Relaxed structures: Ni6In2BiSb

One point defect at a time was put into Ni6In2BiSb: In vacancy; C interstitial. The perfect cell has 30 atoms. Its lattice was held, and the atoms relaxed.

Ni6In2BiSb (P-6m2), relaxed in r2SCAN+SOC:
{"group": "P-6m2", "cell": {"a": 4.201, "c": 10.327}, "sites": [["Bi", "1c", "1/3", "2/3", 0], ["In", "2g", 0, 0, 0.2513], ["Ni", "1a", 0, 0, 0], ["Ni", "1b", 0, 0, 0.5], ["Ni", "2i", "2/3", "1/3", 0.1271], ["Ni", "2i", "2/3", "1/3", 0.3789], ["Sb", "1d", "1/3", "2/3", 0.5]]}

A neutral In vacancy in Ni6In2BiSb (P-6m2), 30-atom cell, relaxed in r2SCAN:
{"group": "P31m", "cell": {"a": 7.28, "c": 10.321}, "sites": [["Bi", "3c", 0, 0.6771, 0.9706], ["In", "1a", 0, 0, 0.2645], ["In", "2b", "1/3", "2/3", 0.2504], ["In", "2b", "1/3", "2/3", 0.7465], ["Ni", "1a", 0, 0, 0.0273], ["Ni", "1a", 0, 0, 0.5143], ["Ni", "2b", "1/3", "2/3", 0.0064], ["Ni", "2b", "1/3", "2/3", 0.4954], ["Ni", "3c", 0, 0.3352, 0.3791], ["Ni", "3c", 0, 0.3355, 0.1259], ["Ni", "3c", 0, 0.3445, 0.6199], ["Ni", "3c", 0, 0.3484, 0.8716], ["Sb", "3c", 0, 0.6709, 0.5153]]}

A neutral In vacancy in Ni6In2BiSb (P-6m2), 30-atom cell, relaxed in PBEsol:
{"group": "P31m", "cell": {"a": 7.253, "c": 10.256}, "sites": [["Bi", "3c", 0, 0.6757, 0.9721], ["In", "1a", 0, 0, 0.263], ["In", "2b", "1/3", "2/3", 0.2504], ["In", "2b", "1/3", "2/3", 0.7469], ["Ni", "1a", 0, 0, 0.0236], ["Ni", "1a", 0, 0, 0.5144], ["Ni", "2b", "1/3", "2/3", 0.0059], ["Ni", "2b", "1/3", "2/3", 0.496], ["Ni", "3c", 0, 0.3348, 0.3789], ["Ni", "3c", 0, 0.3351, 0.1261], ["Ni", "3c", 0, 0.3431, 0.6209], ["Ni", "3c", 0, 0.3464, 0.8715], ["Sb", "3c", 0, 0.6706, 0.5145]]}

A neutral In vacancy in Ni6In2BiSb (P-6m2), 30-atom cell, relaxed in r2SCAN+SOC:
{"group": "P31m", "cell": {"a": 7.277, "c": 10.327}, "sites": [["Bi", "3c", 0, 0.322, 0.0303], ["In", "1a", 0, 0, 0.7344], ["In", "2b", "1/3", "2/3", 0.2539], ["In", "2b", "1/3", "2/3", 0.7498], ["Ni", "1a", 0, 0, 0.485], ["Ni", "1a", 0, 0, 0.9709], ["Ni", "2b", "1/3", "2/3", 0.505], ["Ni", "2b", "1/3", "2/3", 0.9938], ["Ni", "3c", 0, 0.6507, 0.1284], ["Ni", "3c", 0, 0.6554, 0.3801], ["Ni", "3c", 0, 0.6645, 0.621], ["Ni", "3c", 0, 0.6648, 0.8736], ["Sb", "3c", 0, 0.3291, 0.4845]]}

A neutral C interstitial in Ni6In2BiSb (P-6m2), 30-atom cell, relaxed in r2SCAN:
31
Lattice="6.3043 3.6398 0 6.3043 -3.6398 0 0 0 -10.3208" pbc="T T T"
Ni 6.328 -1.283 -9.166
Ni 8.382 2.357 -9.166
Ni 10.507 -0.771 -9.021
Ni 4.203 0.303 -8.885
In 0.37 0.054 -7.788
In 8.036 0.054 -7.788
In 4.203 -1.944 -7.74
C 4.203 1.629 -7.71
Ni 10.507 -0.695 -6.501
Ni 6.324 -1.241 -6.368
Ni 4.203 0.387 -6.393
Ni 8.386 2.399 -6.368
Ni 6.287 -3.597 -5.192
Ni 8.423 0.043 -5.192
Sb 2.171 1.2 -5.111
Sb 6.235 1.2 -5.111
Sb 4.203 -2.183 -4.806
Ni 10.507 -1.133 -4.03
Ni 2.061 -1.147 -3.906
Ni 6.345 -1.147 -3.906
In 4.203 0.196 -2.705
In 6.329 -3.614 -2.643
In 8.381 0.026 -2.643
Ni 6.431 -1.203 -1.396
Ni 10.507 -1.06 -1.368
Ni 8.279 2.437 -1.396
Bi 4.203 -2.125 -0.469
Bi 2.288 1.145 -0.152
Bi 6.118 1.145 -0.152
Ni 6.292 -3.603 -0.056
Ni 8.418 0.037 -0.056

A neutral C interstitial in Ni6In2BiSb (P-6m2), 30-atom cell, relaxed in PBEsol:
31
Lattice="6.2809 3.6263 0 6.2809 -3.6263 0 0 0 -10.2562" pbc="T T T"
Ni 6.302 -1.284 -9.107
Ni 8.354 2.342 -9.107
Ni 10.468 -0.782 -8.973
Ni 4.187 0.276 -8.826
In 4.187 -1.965 -7.695
In 0.369 0.045 -7.74
In 8.006 0.045 -7.74
C 4.187 1.608 -7.659
Ni 10.468 -0.704 -6.45
Ni 6.295 -1.238 -6.333
Ni 4.187 0.363 -6.346
Ni 8.361 2.388 -6.333
Ni 6.261 -3.572 -5.164
Ni 8.395 0.054 -5.164
Sb 2.169 1.202 -5.08
Sb 6.206 1.202 -5.08
Sb 4.187 -2.154 -4.763
Ni 10.468 -1.108 -3.994
Ni 2.041 -1.14 -3.878
Ni 6.333 -1.14 -3.878
In 4.187 0.211 -2.691
In 6.303 -3.593 -2.626
In 8.353 0.033 -2.626
Ni 6.431 -1.206 -1.387
Ni 10.468 -1.035 -1.361
Ni 8.225 2.42 -1.387
Bi 4.187 -2.09 -0.485
Bi 2.29 1.138 -0.152
Bi 6.085 1.138 -0.152
Ni 6.262 -3.583 -0.053
Ni 8.393 0.043 -0.053

A neutral C interstitial in Ni6In2BiSb (P-6m2), 30-atom cell, relaxed in r2SCAN+SOC:
31
Lattice="6.3018 3.6384 0 6.3018 -3.6384 0 0 0 -10.3272" pbc="T T T"
Ni 6.326 -1.284 -9.168
Ni 8.379 2.354 -9.168
Ni 10.503 -0.759 -9.021
Ni 4.201 0.31 -8.891
In 0.367 0.054 -7.792
In 8.035 0.054 -7.792
In 4.201 -1.935 -7.742
C 4.201 1.634 -7.714
Ni 10.503 -0.69 -6.504
Ni 6.325 -1.241 -6.372
Ni 4.201 0.391 -6.399
Ni 8.38 2.398 -6.372
Ni 6.284 -3.596 -5.194
Ni 8.421 0.042 -5.194
Sb 2.169 1.198 -5.116
Sb 6.233 1.198 -5.116
Sb 4.201 -2.183 -4.809
Ni 10.503 -1.136 -4.033
Ni 2.06 -1.148 -3.91
Ni 6.343 -1.148 -3.91
In 4.201 0.192 -2.71
In 6.327 -3.614 -2.645
In 8.377 0.024 -2.645
Ni 6.424 -1.202 -1.398
Ni 10.503 -1.063 -1.371
Ni 8.281 2.436 -1.398
Bi 4.201 -2.129 -0.468
Bi 2.288 1.143 -0.152
Bi 6.114 1.143 -0.152
Ni 6.292 -3.605 -0.057
Ni 8.412 0.033 -0.057
